Relaxed structures: Ga4Al2P3As3

A uniaxial stress strained Ga4Al2P3As3 along [100]. Positive strain is tensile. The atoms and the rest of the lattice relaxed, so that the only stress is the imposed one.

Ga4Al2P3As3 (P-4m2), relaxed in r2SCAN+D4:
{"group": "P-4m2", "cell": {"a": 3.923, "c": 16.612}, "sites": [["Al", "2g", 0, 0.5, 0.2473], ["As", "1a", 0, 0, 0], ["As", "2e", 0, 0, 0.3334], ["Ga", "2g", 0, 0.5, 0.5803], ["Ga", "2g", 0, 0.5, 0.914], ["P", "1c", 0.5, 0.5, 0.5], ["P", "2f", 0.5, 0.5, 0.1668]]}

Ga4Al2P3As3 (P-4m2), +1.5% uniaxial strain along [100], relaxed in r2SCAN:
{"group": "Pmm2", "cell": {"a": 3.937, "b": 3.996, "c": 16.564}, "sites": [["Al", "1b", 0, 0.5, 0.2477], ["Al", "1c", 0.5, 0, 0.753], ["As", "1a", 0, 0, 0.333], ["As", "1a", 0, 0, 0.6663], ["As", "1a", 0, 0, 0.9997], ["Ga", "1b", 0, 0.5, 0.5807], ["Ga", "1b", 0, 0.5, 0.9143], ["Ga", "1c", 0.5, 0, 0.0864], ["Ga", "1c", 0.5, 0, 0.42], ["P", "1d", 0.5, 0.5, 0.1666], ["P", "1d", 0.5, 0.5, 0.4997], ["P", "1d", 0.5, 0.5, 0.8328]]}

Ga4Al2P3As3 (P-4m2), +1.5% uniaxial strain along [100], relaxed in PBEsol:
{"group": "Pmm2", "cell": {"a": 3.931, "b": 3.991, "c": 16.524}, "sites": [["Al", "1b", 0, 0.5, 0.2475], ["Al", "1c", 0.5, 0, 0.7532], ["As", "1a", 0, 0, 0.3331], ["As", "1a", 0, 0, 0.6661], ["As", "1a", 0, 0, 0.9996], ["Ga", "1b", 0, 0.5, 0.5805], ["Ga", "1b", 0, 0.5, 0.9142], ["Ga", "1c", 0.5, 0, 0.0865], ["Ga", "1c", 0.5, 0, 0.4202], ["P", "1d", 0.5, 0.5, 0.1663], ["P", "1d", 0.5, 0.5, 0.4997], ["P", "1d", 0.5, 0.5, 0.8329]]}

Ga4Al2P3As3 (P-4m2), +3% uniaxial strain along [100], relaxed in r2SCAN:
{"group": "Pmm2", "cell": {"a": 3.936, "b": 4.055, "c": 16.45}, "sites": [["Al", "1b", 0, 0.5, 0.248], ["Al", "1c", 0.5, 0, 0.7534], ["As", "1a", 0, 0, 0.3325], ["As", "1a", 0, 0, 0.666], ["As", "1a", 0, 0, 0.9993], ["Ga", "1b", 0, 0.5, 0.581], ["Ga", "1b", 0, 0.5, 0.9145], ["Ga", "1c", 0.5, 0, 0.0867], ["Ga", "1c", 0.5, 0, 0.4203], ["P", "1d", 0.5, 0.5, 0.1663], ["P", "1d", 0.5, 0.5, 0.4995], ["P", "1d", 0.5, 0.5, 0.8324]]}

Ga4Al2P3As3 (P-4m2), +3% uniaxial strain along [100], relaxed in PBEsol:
{"group": "Pmm2", "cell": {"a": 3.93, "b": 4.05, "c": 16.404}, "sites": [["Al", "1b", 0, 0.5, 0.2479], ["Al", "1c", 0.5, 0, 0.7536], ["As", "1a", 0, 0, 0.3327], ["As", "1a", 0, 0, 0.6658], ["As", "1a", 0, 0, 0.9993], ["Ga", "1b", 0, 0.5, 0.5809], ["Ga", "1b", 0, 0.5, 0.9145], ["Ga", "1c", 0.5, 0, 0.0869], ["Ga", "1c", 0.5, 0, 0.4206], ["P", "1d", 0.5, 0.5, 0.1661], ["P", "1d", 0.5, 0.5, 0.4994], ["P", "1d", 0.5, 0.5, 0.8325]]}

Ga4Al2P3As3 (P-4m2), +4.5% uniaxial strain along [100], relaxed in r2SCAN:
{"group": "Pmm2", "cell": {"a": 3.936, "b": 4.114, "c": 16.335}, "sites": [["Al", "1b", 0, 0.5, 0.2483], ["Al", "1c", 0.5, 0, 0.7537], ["As", "1a", 0, 0, 0.3321], ["As", "1a", 0, 0, 0.6658], ["As", "1a", 0, 0, 0.999], ["Ga", "1b", 0, 0.5, 0.5814], ["Ga", "1b", 0, 0.5, 0.9148], ["Ga", "1c", 0.5, 0, 0.0871], ["Ga", "1c", 0.5, 0, 0.4206], ["P", "1d", 0.5, 0.5, 0.1661], ["P", "1d", 0.5, 0.5, 0.4992], ["P", "1d", 0.5, 0.5, 0.832]]}

Ga4Al2P3As3 (P-4m2), +4.5% uniaxial strain along [100], relaxed in PBEsol:
{"group": "Pmm2", "cell": {"a": 3.93, "b": 4.109, "c": 16.281}, "sites": [["Al", "1b", 0, 0.5, 0.2482], ["Al", "1c", 0.5, 0, 0.754], ["As", "1a", 0, 0, 0.3322], ["As", "1a", 0, 0, 0.6655], ["As", "1a", 0, 0, 0.9989], ["Ga", "1b", 0, 0.5, 0.5813], ["Ga", "1b", 0, 0.5, 0.9148], ["Ga", "1c", 0.5, 0, 0.0872], ["Ga", "1c", 0.5, 0, 0.4209], ["P", "1d", 0.5, 0.5, 0.1658], ["P", "1d", 0.5, 0.5, 0.4992], ["P", "1d", 0.5, 0.5, 0.832]]}

Ga4Al2P3As3 (P-4m2), +4.5% uniaxial strain along [100], relaxed in r2SCAN+D4:
{"group": "Pmm2", "cell": {"a": 3.922, "b": 4.099, "c": 16.264}, "sites": [["Al", "1b", 0, 0.5, 0.2483], ["Al", "1c", 0.5, 0, 0.7538], ["As", "1a", 0, 0, 0.3321], ["As", "1a", 0, 0, 0.6657], ["As", "1a", 0, 0, 0.999], ["Ga", "1b", 0, 0.5, 0.5814], ["Ga", "1b", 0, 0.5, 0.9148], ["Ga", "1c", 0.5, 0, 0.0871], ["Ga", "1c", 0.5, 0, 0.4207], ["P", "1d", 0.5, 0.5, 0.1661], ["P", "1d", 0.5, 0.5, 0.4992], ["P", "1d", 0.5, 0.5, 0.8319]]}

Ga4Al2P3As3 (P-4m2), +4.5% uniaxial strain along [100], other dimensions held, relaxed in r2SCAN:
{"group": "Pmm2", "cell": {"a": 3.937, "b": 4.114, "c": 16.675}, "sites": [["Al", "1b", 0, 0.5, 0.2482], ["Al", "1c", 0.5, 0, 0.7536], ["As", "1a", 0, 0, 0.3323], ["As", "1a", 0, 0, 0.6658], ["As", "1a", 0, 0, 0.9991], ["Ga", "1b", 0, 0.5, 0.5813], ["Ga", "1b", 0, 0.5, 0.9148], ["Ga", "1c", 0.5, 0, 0.0869], ["Ga", "1c", 0.5, 0, 0.4205], ["P", "1d", 0.5, 0.5, 0.1662], ["P", "1d", 0.5, 0.5, 0.4993], ["P", "1d", 0.5, 0.5, 0.8321]]}

Ga4Al2P3As3 (P-4m2), +4.5% uniaxial strain along [100], other dimensions held, relaxed in PBEsol:
{"group": "Pmm2", "cell": {"a": 3.932, "b": 4.109, "c": 16.64}, "sites": [["Al", "1b", 0, 0.5, 0.2482], ["Al", "1c", 0.5, 0, 0.7538], ["As", "1a", 0, 0, 0.3324], ["As", "1a", 0, 0, 0.6656], ["As", "1a", 0, 0, 0.999], ["Ga", "1b", 0, 0.5, 0.5812], ["Ga", "1b", 0, 0.5, 0.9148], ["Ga", "1c", 0.5, 0, 0.087], ["Ga", "1c", 0.5, 0, 0.4207], ["P", "1d", 0.5, 0.5, 0.1659], ["P", "1d", 0.5, 0.5, 0.4993], ["P", "1d", 0.5, 0.5, 0.8322]]}
